Crystal record: YFePt4 (P-6m2)

YFePt4 was built from YFeNi4 (P-6m2) by replacing Ni by Pt.

VASP relaxed the cell in PBEsol, with PBE PAW potentials (Fe, Y_sv, Pt), a 450 eV cutoff, Gaussian smearing of 0.1 eV. That geometry also served for r2SCAN (VASP). A copy was also relaxed with the machine-learned potential SevenNet-0.

Computing times, on virtual CPUs of a shared AMD EPYC server
Method | k-points | One run
PBEsol (VASP) | 10×10×10 | 2 min on 4 CPUs
r2SCAN (VASP) | 10×10×10 | 4.7 min on 8 CPUs
SevenNet-0 | n/a | under 1 s on 1 CPU
One run is the wall time to compute the 6-atom cell from scratch, at fixed geometry with those k-points, plus any analysis of its bands, orbitals and charges, which differs between methods.

A machine-learned potential finds that this structure, once disturbed, distorts and gains at least 50 meV per atom. The density of states is a broadened average over interpolated bands, and can be 20% or more from the value at the Fermi level itself. Bulk YFePt4 was computed with parallel spins. At its relaxed geometry under PBEsol, one antiparallel start ends about 70 meV per magnetic atom higher, and no other order was tried.

data_YFePt4
_symmetry_space_group_name_H-M 'P-6m2'
_symmetry_Int_Tables_number 187
_cell_length_a 5.28
_cell_length_b 5.28
_cell_length_c 4.271
_cell_angle_alpha 90
_cell_angle_beta 90
_cell_angle_gamma 120
loop_
_atom_site_label
_atom_site_fract_x
_atom_site_fract_y
_atom_site_fract_z
Fe1 0 0 0
Pt1 0.3333 0.6667 0
Pt2 0.1641 0.3282 0.5
Y1 0.6667 0.3333 0

Property | PBEsol | SevenNet-0 | r2SCAN
Formation energy (eV/atom) | −0.525 | −0.587 | n/a
Spin moment per atom (μB) | 0.44 | n/a | 0.58
Volume per atom (Å³) | 17.19 | 17.84 | n/a
Bulk modulus (GPa) | n/a | 162 | n/a
Density of states within 0.4 eV of E_F (states/eV per atom) | 0.98 | n/a | 0.79

It has no band gap in PBEsol, and the states at the Fermi level are mainly Pt d and Fe d.

At 0 K, SevenNet-0 finds it unstable, with imaginary vibration at the zone centre (down to 45i cm⁻¹).